Relaxed structures: BeZn4SSe4

In BeZn4SSe4, every Zn atom was replaced by Mg, Sn, Hg or Pb. Each began in the structure of BeZn4SSe4, and the atoms and the lattice relaxed within its symmetry.

BeMg4SSe4 (R3m), relaxed in r2SCAN:
{"group": "R3m", "cell": {"a": 4.045, "c": 50.178}, "sites": [["Be", "3a", 0, 0, 0.0009], ["Mg", "3a", 0, 0, 0.1993], ["Mg", "3a", 0, 0, 0.3974], ["Mg", "3a", 0, 0, 0.6031], ["Mg", "3a", 0, 0, 0.8012], ["S", "3a", 0, 0, 0.8499], ["Se", "3a", 0, 0, 0.0451], ["Se", "3a", 0, 0, 0.2503], ["Se", "3a", 0, 0, 0.4484], ["Se", "3a", 0, 0, 0.6544]]}

BeMg4SSe4 (R3m), relaxed in PBEsol:
{"group": "R3m", "cell": {"a": 4.027, "c": 50.18}, "sites": [["Be", "3a", 0, 0, 0.0007], ["Mg", "3a", 0, 0, 0.1994], ["Mg", "3a", 0, 0, 0.3973], ["Mg", "3a", 0, 0, 0.6034], ["Mg", "3a", 0, 0, 0.8014], ["S", "3a", 0, 0, 0.8499], ["Se", "3a", 0, 0, 0.0446], ["Se", "3a", 0, 0, 0.2503], ["Se", "3a", 0, 0, 0.4483], ["Se", "3a", 0, 0, 0.6547]]}

BeMg4SSe4 (R3m), relaxed in HSE06:
{"group": "R3m", "cell": {"a": 4.043, "c": 50.221}, "sites": [["Be", "3a", 0, 0, 0.0009], ["Mg", "3a", 0, 0, 0.1993], ["Mg", "3a", 0, 0, 0.3973], ["Mg", "3a", 0, 0, 0.6032], ["Mg", "3a", 0, 0, 0.8013], ["S", "3a", 0, 0, 0.8499], ["Se", "3a", 0, 0, 0.0449], ["Se", "3a", 0, 0, 0.2503], ["Se", "3a", 0, 0, 0.4484], ["Se", "3a", 0, 0, 0.6546]]}

BeHg4SSe4 (R3m), relaxed in r2SCAN:
{"group": "R3m", "cell": {"a": 4.171, "c": 52.252}, "sites": [["Be", "3a", 0, 0, 0.0007], ["Hg", "3a", 0, 0, 0.2004], ["Hg", "3a", 0, 0, 0.3967], ["Hg", "3a", 0, 0, 0.6056], ["Hg", "3a", 0, 0, 0.8013], ["S", "3a", 0, 0, 0.8494], ["Se", "3a", 0, 0, 0.0425], ["Se", "3a", 0, 0, 0.2508], ["Se", "3a", 0, 0, 0.4467], ["Se", "3a", 0, 0, 0.656]]}

BeHg4SSe4 (R3m), relaxed in PBEsol:
{"group": "R3m", "cell": {"a": 4.144, "c": 51.697}, "sites": [["Be", "3a", 0, 0, 0.9997], ["Hg", "3a", 0, 0, 0.1987], ["Hg", "3a", 0, 0, 0.3945], ["Hg", "3a", 0, 0, 0.6034], ["Hg", "3a", 0, 0, 0.7997], ["S", "3a", 0, 0, 0.1504], ["Se", "3a", 0, 0, 0.3438], ["Se", "3a", 0, 0, 0.5532], ["Se", "3a", 0, 0, 0.7491], ["Se", "3a", 0, 0, 0.9574]]}

BeHg4SSe4 (R3m), relaxed in HSE06:
{"group": "R3m", "cell": {"a": 4.179, "c": 51.956}, "sites": [["Be", "3a", 0, 0, 0.0007], ["Hg", "3a", 0, 0, 0.2003], ["Hg", "3a", 0, 0, 0.3965], ["Hg", "3a", 0, 0, 0.6053], ["Hg", "3a", 0, 0, 0.8011], ["S", "3a", 0, 0, 0.8495], ["Se", "3a", 0, 0, 0.0428], ["Se", "3a", 0, 0, 0.251], ["Se", "3a", 0, 0, 0.4469], ["Se", "3a", 0, 0, 0.656]]}

BePb4SSe4 (R3m), unstable to distortion according to a learned potential, relaxed in r2SCAN:
{"group": "R3m", "cell": {"a": 3.959, "c": 71.297}, "sites": [["Be", "3a", 0, 0, 0.9978], ["Pb", "3a", 0, 0, 0.201], ["Pb", "3a", 0, 0, 0.3904], ["Pb", "3a", 0, 0, 0.608], ["Pb", "3a", 0, 0, 0.7973], ["S", "3a", 0, 0, 0.1509], ["Se", "3a", 0, 0, 0.3374], ["Se", "3a", 0, 0, 0.557], ["Se", "3a", 0, 0, 0.7463], ["Se", "3a", 0, 0, 0.9638]]}

BePb4SSe4 (R3m), unstable to distortion according to a learned potential, relaxed in PBEsol:
{"group": "R3m", "cell": {"a": 3.938, "c": 68.577}, "sites": [["Be", "3a", 0, 0, 0.9979], ["Pb", "3a", 0, 0, 0.2003], ["Pb", "3a", 0, 0, 0.39], ["Pb", "3a", 0, 0, 0.607], ["Pb", "3a", 0, 0, 0.7968], ["S", "3a", 0, 0, 0.1514], ["Se", "3a", 0, 0, 0.3381], ["Se", "3a", 0, 0, 0.5574], ["Se", "3a", 0, 0, 0.7471], ["Se", "3a", 0, 0, 0.9639]]}

BePb4SSe4 (R3m), unstable to distortion according to a learned potential, relaxed in HSE06:
{"group": "R3m", "cell": {"a": 3.96, "c": 71.981}, "sites": [["Be", "3a", 0, 0, 0.0024], ["Pb", "3a", 0, 0, 0.2025], ["Pb", "3a", 0, 0, 0.3916], ["Pb", "3a", 0, 0, 0.6095], ["Pb", "3a", 0, 0, 0.7986], ["S", "3a", 0, 0, 0.8493], ["Se", "3a", 0, 0, 0.0362], ["Se", "3a", 0, 0, 0.2539], ["Se", "3a", 0, 0, 0.443], ["Se", "3a", 0, 0, 0.663]]}

BeSn4SSe4 (R3m), held on the lattice of BeZn4SSe4, relaxed in r2SCAN:
{"group": "R3m", "cell": {"a": 3.898, "c": 47.858}, "sites": [["Be", "3a", 0, 0, 0.0112], ["S", "3a", 0, 0, 0.1237], ["Se", "3a", 0, 0, 0.3396], ["Se", "3a", 0, 0, 0.5512], ["Se", "3a", 0, 0, 0.7551], ["Se", "3a", 0, 0, 0.9658], ["Sn", "3a", 0, 0, 0.1883], ["Sn", "3a", 0, 0, 0.3947], ["Sn", "3a", 0, 0, 0.6045], ["Sn", "3a", 0, 0, 0.8159]]}

BeSn4SSe4 (R3m), held on the lattice of BeZn4SSe4, relaxed in PBEsol:
{"group": "R3m", "cell": {"a": 3.874, "c": 47.574}, "sites": [["Be", "3a", 0, 0, 0.0157], ["S", "3a", 0, 0, 0.1219], ["Se", "3a", 0, 0, 0.3381], ["Se", "3a", 0, 0, 0.5515], ["Se", "3a", 0, 0, 0.7546], ["Se", "3a", 0, 0, 0.967], ["Sn", "3a", 0, 0, 0.1878], ["Sn", "3a", 0, 0, 0.3931], ["Sn", "3a", 0, 0, 0.6049], ["Sn", "3a", 0, 0, 0.8154]]}

BeSn4SSe4 (R3m), held on the lattice of BeZn4SSe4, relaxed in HSE06:
{"group": "R3m", "cell": {"a": 3.915, "c": 48.107}, "sites": [["Be", "3a", 0, 0, 0.01], ["S", "3a", 0, 0, 0.1244], ["Se", "3a", 0, 0, 0.3391], ["Se", "3a", 0, 0, 0.5508], ["Se", "3a", 0, 0, 0.7561], ["Se", "3a", 0, 0, 0.9653], ["Sn", "3a", 0, 0, 0.1886], ["Sn", "3a", 0, 0, 0.3954], ["Sn", "3a", 0, 0, 0.6045], ["Sn", "3a", 0, 0, 0.8156]]}
